Crystal record: Ca3MgGa16 (Pm)

This crystal was built from MgB4 (Pnma) by replacing 75% of the Mg by Ca in an ordered pattern, then replacing B by Ga.

Method
PBEsol: plane-wave DFT (VASP), gave the structure
SevenNet-l3i5: machine-learned potential, relaxed for itself
r2SCAN: meta-GGA DFT (VASP), at the PBEsol geometry

Computing times, on virtual CPUs of a shared Intel Xeon server
Method | k-points | One run
PBEsol (VASP) | 4×5×3 | 4.4 min on 12 CPUs
r2SCAN (VASP) | 4×5×3 | 5.9 min on 12 CPUs
SevenNet-l3i5 | n/a | under 1 s on 1 CPU
One run is the wall time to compute the 20-atom cell from scratch, at fixed geometry with those k-points, plus any analysis of its bands, orbitals and charges, which differs between methods.

An atom moved by 1.0 Å as the cell relaxed, so its bonds may not be those that it was built with. A machine-learned potential finds that this structure, once disturbed, distorts and gains at least 30 meV per atom. The density of states is a broadened average over interpolated bands, and can be 20% or more from the value at the Fermi level itself.

Properties
Formation energy (eV/atom): PBEsol gives −0.269, SevenNet-l3i5 gives −0.252
Volume per atom (Å³): PBEsol gives 19.69, SevenNet-l3i5 gives 20.68
Density of states within 0.4 eV of E_F (states/eV per atom): PBEsol gives 0.22, r2SCAN gives 0.18

It has no band gap in PBEsol.

Structure
The crystal is monoclinic (Pm). Its primitive cell in POSCAR format:
Ca3MgGa16
1.0
6.0944 0 0.0042
0 5.8798 0
0.0002 0 10.9897
Ga Ca Mg
16 3 1
Direct
0.7161 0.25 0.0937
0.2796 0.75 0.9083
0.7785 0.75 0.594
0.2335 0.25 0.4016
0.6107 0.25 0.3192
0.3919 0.75 0.6769
0.8946 0.75 0.8223
0.096 0.25 0.1805
0.6028 0.032 0.8912
0.3889 0.9685 0.1173
0.9021 0.967 0.3868
0.1065 0.0322 0.605
0.1065 0.4678 0.605
0.9021 0.533 0.3868
0.3889 0.5315 0.1173
0.6028 0.468 0.8912
0.6043 0.25 0.6111
0.8887 0.75 0.1189
0.1025 0.25 0.8843
0.4029 0.75 0.3886